Relaxed structures: W4S7Se

The amount of Cl in W4S7Se was varied, by putting it in place of one S atom (site 2 of 7) in cells of 48 and 12 atoms. In each cell the atoms and the lattice relaxed.

Cl substituting for S (site 2 of 7) in W4S7Se (P3m1), 3.57% Cl, spin-polarized, relaxed in PBE+D3(BJ):
{"group": "P3m1", "cell": {"a": 6.335, "c": 24.466}, "sites": [["Cl", "1a", 0, 0, 0.803], ["S", "1a", 0, 0, 0.3123], ["S", "1a", 0, 0, 0.4406], ["S", "1a", 0, 0, 0.9361], ["S", "1c", "2/3", "1/3", 0.1932], ["S", "1c", "2/3", "1/3", 0.5598], ["S", "1c", "2/3", "1/3", 0.6883], ["S", "3d", 0, 0.5, 0.4406], ["S", "3d", 0.0028, 0.5014, 0.9374], ["S", "3d", 0.1666, 0.3332, 0.5599], ["S", "3d", 0.1667, 0.3333, 0.1932], ["S", "3d", 0.1668, 0.3337, 0.6882], ["S", "3d", 0.5, 0, 0.3123], ["S", "3d", 0.5006, 0.0012, 0.8085], ["Se", "1c", "2/3", "1/3", 0.0585], ["Se", "3d", 0.1666, 0.3332, 0.0585], ["W", "1a", 0, 0, 0.1295], ["W", "1a", 0, 0, 0.6241], ["W", "1c", "2/3", "1/3", 0.3765], ["W", "1c", "2/3", "1/3", 0.873], ["W", "3d", 0.1667, 0.3333, 0.3764], ["W", "3d", 0.1687, 0.3374, 0.8731], ["W", "3d", 0.5, 0.0001, 0.1295], ["W", "3d", 0.5002, 0.0003, 0.6241]]}

Cl substituting for S (site 2 of 7) in W4S7Se (P3m1), 14.3% Cl, relaxed in PBE+D3(BJ):
12
Lattice="1.58 -2.7367 0 -3.1601 0 0 0 0 -24.8246" pbc="T T T"
S 0 -1.824 -23.344
W 0 0 -21.809
Cl 0 -1.824 -19.988
S 0 0 -16.962
W 0 -1.824 -15.389
S 0 0 -13.815
S 0 -1.824 -10.898
W 0 0 -9.326
S 0 -1.824 -7.753
S 0 0 -4.842
W 0 -1.824 -3.28
Se 0 0 -1.539
